Relaxed structures: ZnPt20Ag15

A second Zn atom was put on Pt sites at different distances from the first, in Zn-doped Pt7Ag5. All runs used one cell of 36 atoms, in which the atoms and the lattice relaxed.

ZnPt20Ag15 (Cm), relaxed in r2SCAN:
{"group": "Cm", "cell": {"a": 9.333, "b": 8.351, "c": 14.909, "beta": 99.15}, "sites": [["Ag", "2a", 0.0018, 0.5, 0.501], ["Ag", "2a", 0.2405, 0, 0.2458], ["Ag", "2a", 0.2489, 0.5, 0.4211], ["Ag", "2a", 0.4927, 0.5, 0.3286], ["Ag", "2a", 0.4984, 0, 0.8348], ["Ag", "4b", 0.0023, 0.1663, 0.502], ["Ag", "4b", 0.2387, 0.334, 0.2452], ["Ag", "4b", 0.249, 0.1666, 0.4208], ["Ag", "4b", 0.4935, 0.166, 0.3284], ["Ag", "4b", 0.4985, 0.3334, 0.8348], ["Pt", "2a", 0.0009, 0, 0.0015], ["Pt", "2a", 0.2441, 0.5, 0.0785], ["Pt", "2a", 0.245, 0.5, 0.7523], ["Pt", "2a", 0.2515, 0, 0.9166], ["Pt", "2a", 0.2532, 0, 0.5927], ["Pt", "2a", 0.4992, 0.5, 0.6682], ["Pt", "4b", 0.2445, 0.165, 0.079], ["Pt", "4b", 0.2456, 0.1667, 0.7523], ["Pt", "4b", 0.2516, 0.3341, 0.917], ["Pt", "4b", 0.2531, 0.3336, 0.5927], ["Pt", "4b", 0.4889, 0.3297, 0.1616], ["Pt", "4b", 0.4987, 0.1657, 0.0013], ["Pt", "4b", 0.499, 0.1666, 0.6678], ["Zn", "2a", 0.4869, 0, 0.1517]]}

ZnPt20Ag15 (Cm), relaxed in PBEsol:
{"group": "Cm", "cell": {"a": 9.256, "b": 8.305, "c": 14.751, "beta": 99.25}, "sites": [["Ag", "2a", 0.0015, 0.5, 0.5006], ["Ag", "2a", 0.2417, 0, 0.2464], ["Ag", "2a", 0.2488, 0.5, 0.4203], ["Ag", "2a", 0.4934, 0.5, 0.3292], ["Ag", "2a", 0.4981, 0, 0.8347], ["Ag", "4b", 0.0019, 0.1664, 0.5016], ["Ag", "4b", 0.2397, 0.3339, 0.2458], ["Ag", "4b", 0.2489, 0.1666, 0.4201], ["Ag", "4b", 0.4941, 0.1662, 0.3289], ["Ag", "4b", 0.4982, 0.3333, 0.8346], ["Pt", "2a", 0.2438, 0.5, 0.0791], ["Pt", "2a", 0.2452, 0.5, 0.7519], ["Pt", "2a", 0.2509, 0, 0.9168], ["Pt", "2a", 0.2531, 0, 0.5915], ["Pt", "2a", 0.499, 0.5, 0.668], ["Pt", "2a", 0.4999, 0.5, 0.0012], ["Pt", "4b", 0.2443, 0.1652, 0.0794], ["Pt", "4b", 0.2456, 0.1667, 0.7519], ["Pt", "4b", 0.2509, 0.334, 0.917], ["Pt", "4b", 0.2529, 0.3336, 0.5915], ["Pt", "4b", 0.4897, 0.3307, 0.1619], ["Pt", "4b", 0.4981, 0.1655, 0.0016], ["Pt", "4b", 0.4989, 0.1666, 0.6676], ["Zn", "2a", 0.4884, 0, 0.1552]]}

Zn2Pt19Ag15 (P1), close pair, relaxed in r2SCAN:
36
Lattice="-4.6702 -4.1643 -0.0229 -4.6883 4.1844 -0.0095 2.5038 -0.0288 -14.6336" pbc="T T T"
Zn -2.171 1.4 -14.642
Pt -4.754 -1.388 -13.463
Pt -0.082 -0.004 -13.431
Pt -4.756 1.39 -13.445
Ag -2.586 -2.786 -12.266
Ag -2.588 0.005 -12.257
Ag -2.592 2.767 -12.246
Pt -0.426 -1.404 -11.036
Pt -5.103 0.003 -11.05
Pt -0.427 1.383 -11.031
Pt -3.005 -1.398 -9.802
Pt 1.669 -0.018 -9.789
Pt -3.011 1.382 -9.792
Pt -5.571 -1.395 -8.707
Pt -0.894 -0.015 -8.687
Pt -5.572 1.386 -8.701
Ag -3.441 -2.795 -7.367
Ag -3.453 2.777 -7.354
Ag -3.446 -0.011 -7.346
Ag -1.27 -1.403 -6.165
Ag -5.955 -0.005 -6.182
Ag -1.277 1.377 -6.158
Ag -3.787 -1.396 -4.818
Ag -8.458 -0.003 -4.824
Ag -3.788 1.377 -4.809
Ag -6.293 -1.389 -3.591
Ag -1.607 -0.011 -3.585
Ag -6.293 1.387 -3.608
Pt -4.141 -2.755 -2.367
Zn -4.145 -0.008 -2.28
Pt -4.172 2.681 -2.311
Pt -6.756 0.03 -1.165
Pt -2.072 -1.375 -1.145
Pt -2.061 1.376 -1.125
Pt -4.655 -1.293 -0.067
Pt -4.682 4.161 -0.029

Zn2Pt19Ag15 (P1), close pair, relaxed in PBEsol:
36
Lattice="-4.6286 -4.144 -0.0238 -4.6423 4.1593 -0.0129 2.473 -0.0232 -14.4882" pbc="T T T"
Zn -2.152 1.389 -14.499
Pt -4.702 -1.379 -13.332
Pt -0.074 -0.003 -13.301
Pt -4.706 1.384 -13.316
Ag -2.561 -2.769 -12.139
Ag -2.561 0.006 -12.136
Ag -2.564 2.753 -12.126
Pt -0.425 -1.393 -10.917
Pt -5.058 0.001 -10.935
Pt -0.425 1.377 -10.915
Pt -2.974 -4.158 -9.713
Pt -2.977 -1.389 -9.704
Pt -2.98 1.376 -9.696
Pt -5.52 -1.387 -8.606
Pt -0.887 -0.012 -8.583
Pt -5.521 1.378 -8.6
Ag -3.408 -2.778 -7.289
Ag -3.412 -0.008 -7.272
Ag -3.417 2.763 -7.279
Ag -1.262 -1.394 -6.093
Ag -5.902 -0.006 -6.114
Ag -1.267 1.371 -6.087
Ag -3.761 -1.389 -4.78
Ag -8.39 -0.005 -4.792
Ag -3.762 1.372 -4.772
Ag -6.247 -1.383 -3.571
Ag -1.613 -0.01 -3.561
Ag -6.247 1.379 -3.584
Pt -4.12 -2.751 -2.354
Zn -4.126 -0.008 -2.296
Pt -4.144 2.687 -2.306
Pt -6.695 0.023 -1.167
Pt -2.06 -1.37 -1.144
Pt -2.053 1.371 -1.129
Pt -4.609 -1.303 -0.066
Pt -4.632 4.14 -0.029

Zn2Pt19Ag15 (Cm), middle pair, relaxed in r2SCAN:
{"group": "Cm", "cell": {"a": 9.321, "b": 8.369, "c": 14.866, "beta": 99.42}, "sites": [["Ag", "2a", 0.0024, 0.5, 0.5015], ["Ag", "2a", 0.2407, 0, 0.246], ["Ag", "2a", 0.2493, 0.5, 0.421], ["Ag", "2a", 0.4927, 0.5, 0.3282], ["Ag", "2a", 0.496, 0, 0.8359], ["Ag", "4b", 0.0036, 0.1663, 0.5023], ["Ag", "4b", 0.2382, 0.3343, 0.2447], ["Ag", "4b", 0.2497, 0.1665, 0.4206], ["Ag", "4b", 0.4935, 0.1664, 0.3278], ["Ag", "4b", 0.4987, 0.3341, 0.8354], ["Pt", "2a", 0.0023, 0, 0.9995], ["Pt", "2a", 0.2413, 0.5, 0.0772], ["Pt", "2a", 0.2448, 0.5, 0.7535], ["Pt", "2a", 0.2546, 0, 0.5937], ["Pt", "2a", 0.4991, 0.5, 0.6692], ["Pt", "4b", 0.2442, 0.1638, 0.0786], ["Pt", "4b", 0.2444, 0.1656, 0.7536], ["Pt", "4b", 0.2512, 0.3299, 0.9172], ["Pt", "4b", 0.2548, 0.3336, 0.5922], ["Pt", "4b", 0.4883, 0.3315, 0.1598], ["Pt", "4b", 0.4969, 0.165, 0.0001], ["Pt", "4b", 0.5, 0.1664, 0.669], ["Zn", "2a", 0.2535, 0, 0.919], ["Zn", "2a", 0.4862, 0, 0.1512]]}

Zn2Pt19Ag15 (Cm), middle pair, relaxed in PBEsol:
{"group": "Cm", "cell": {"a": 9.238, "b": 8.32, "c": 14.716, "beta": 99.38}, "sites": [["Ag", "2a", 0.0017, 0.5, 0.5011], ["Ag", "2a", 0.2422, 0, 0.2465], ["Ag", "2a", 0.2491, 0.5, 0.4202], ["Ag", "2a", 0.4936, 0.5, 0.3289], ["Ag", "2a", 0.4954, 0, 0.8359], ["Ag", "4b", 0.0029, 0.1664, 0.5018], ["Ag", "4b", 0.2396, 0.3342, 0.2454], ["Ag", "4b", 0.2494, 0.1666, 0.4198], ["Ag", "4b", 0.4942, 0.1665, 0.3284], ["Ag", "4b", 0.4986, 0.3341, 0.8354], ["Pt", "2a", 0.0012, 0, 0.9996], ["Pt", "2a", 0.2418, 0.5, 0.078], ["Pt", "2a", 0.245, 0.5, 0.753], ["Pt", "2a", 0.2539, 0, 0.5922], ["Pt", "2a", 0.4988, 0.5, 0.6688], ["Pt", "4b", 0.2444, 0.1641, 0.0791], ["Pt", "4b", 0.2445, 0.1658, 0.7528], ["Pt", "4b", 0.2504, 0.3305, 0.9172], ["Pt", "4b", 0.254, 0.3337, 0.5911], ["Pt", "4b", 0.4896, 0.3321, 0.1604], ["Pt", "4b", 0.4967, 0.165, 0.0006], ["Pt", "4b", 0.4994, 0.1664, 0.6688], ["Zn", "2a", 0.2521, 0, 0.9184], ["Zn", "2a", 0.4881, 0, 0.1547]]}

Zn2Pt19Ag15 (Cm), far pair, relaxed in r2SCAN:
{"group": "Cm", "cell": {"a": 9.339, "b": 8.372, "c": 14.84, "beta": 99.42}, "sites": [["Ag", "2a", 0.0023, 0.5, 0.5015], ["Ag", "2a", 0.2403, 0, 0.2439], ["Ag", "2a", 0.2489, 0.5, 0.4208], ["Ag", "2a", 0.493, 0.5, 0.3281], ["Ag", "2a", 0.4986, 0, 0.8358], ["Ag", "4b", 0.0028, 0.1664, 0.5019], ["Ag", "4b", 0.2383, 0.3341, 0.2445], ["Ag", "4b", 0.2492, 0.1666, 0.4204], ["Ag", "4b", 0.4931, 0.1657, 0.328], ["Ag", "4b", 0.499, 0.3349, 0.8364], ["Pt", "2a", 0.0001, 0, 0.6685], ["Pt", "2a", 0.2419, 0.5, 0.0779], ["Pt", "2a", 0.246, 0.5, 0.7534], ["Pt", "2a", 0.2504, 0, 0.9174], ["Pt", "2a", 0.2539, 0, 0.5932], ["Pt", "4b", 0.0002, 0.3332, 0.6685], ["Pt", "4b", 0.2435, 0.1665, 0.077], ["Pt", "4b", 0.2465, 0.1664, 0.7534], ["Pt", "4b", 0.2523, 0.3352, 0.9174], ["Pt", "4b", 0.2542, 0.3334, 0.5931], ["Pt", "4b", 0.4888, 0.3321, 0.1598], ["Pt", "4b", 0.4975, 0.1691, 0.0012], ["Zn", "2a", 0.4849, 0, 0.1508], ["Zn", "2a", 0.4985, 0.5, 0.0043]]}

Zn2Pt19Ag15 (Cm), far pair, relaxed in PBEsol:
{"group": "Cm", "cell": {"a": 9.257, "b": 8.324, "c": 14.688, "beta": 99.42}, "sites": [["Ag", "2a", 0.0017, 0.5, 0.501], ["Ag", "2a", 0.2416, 0, 0.2448], ["Ag", "2a", 0.2487, 0.5, 0.42], ["Ag", "2a", 0.4938, 0.5, 0.3287], ["Ag", "2a", 0.4981, 0, 0.8355], ["Ag", "4b", 0.0022, 0.1664, 0.5014], ["Ag", "4b", 0.2397, 0.334, 0.2452], ["Ag", "4b", 0.249, 0.1667, 0.4197], ["Ag", "4b", 0.4939, 0.1659, 0.3284], ["Ag", "4b", 0.4984, 0.3348, 0.8364], ["Pt", "2a", 0.2427, 0.5, 0.0786], ["Pt", "2a", 0.2459, 0.5, 0.7529], ["Pt", "2a", 0.2497, 0, 0.9176], ["Pt", "2a", 0.2534, 0, 0.592], ["Pt", "2a", 0.4994, 0.5, 0.6684], ["Pt", "4b", 0.2439, 0.1666, 0.0779], ["Pt", "4b", 0.2462, 0.1665, 0.7528], ["Pt", "4b", 0.2511, 0.3347, 0.9175], ["Pt", "4b", 0.2536, 0.3335, 0.5918], ["Pt", "4b", 0.49, 0.3329, 0.1601], ["Pt", "4b", 0.4972, 0.1682, 0.0015], ["Pt", "4b", 0.4996, 0.1668, 0.6683], ["Zn", "2a", 0.4873, 0, 0.1545], ["Zn", "2a", 0.4982, 0.5, 0.0027]]}
